Computed properties of AgGaOS (R3m)

The starting structure is that of MgO (Fm-3m), with Mg replaced by equal parts of Ag and Ga and half of the O replaced by S in one ordered arrangement.

The geometry is from LDA (our DFT code, 420 eV cutoff) under symmetry constraints. Values from the machine-learned potential MACE-MPA-0 follow a separate relaxation.

Computing times, on virtual CPUs of a shared Intel Xeon (Granite Rapids) server
Method | k-points | One run
LDA (our DFT code) | 13×13×13 | 61 s on 1 CPU
revTPSS (VASP) | 13×13×13 | not given
MACE-MPA-0 | n/a | under 1 s on 1 CPU
One run is the wall time to compute the 4-atom cell from scratch, at fixed geometry with those k-points, plus any analysis of its bands, orbitals and charges, which differs between methods.

A machine-learned potential finds that this structure, once disturbed, distorts and gains at least 68 meV per atom. The density of states is a broadened average over interpolated bands, and can be 20% or more from the value at the Fermi level itself. The formation energy's elemental references include the S8 molecule.

The crystal is trigonal (R3m). Its primitive cell in POSCAR format:
AgGaOS
1.0
-3.2247 0 0
1.6124 -2.7927 0
1.6124 0.9309 6.0534
O S Ga Ag
1 1 1 1
Direct
0.5435 0.2718 0.8153
0.4752 0.7376 0.2129
0.9762 0.9881 0.9642
0.0051 0.5025 0.5076

Formation energy (eV/atom): LDA gives −0.742, MACE-MPA-0 gives −0.643
Volume per atom (Å³): LDA gives 13.63, MACE-MPA-0 gives 14.75
Density of states at E_F (states/eV per atom): LDA gives 0.12

It has no band gap in LDA, and the states at the Fermi level are mainly S p.

At 0 K, MACE-MPA-0 finds it unstable, with imaginary vibration at the zone centre (down to 73i cm⁻¹).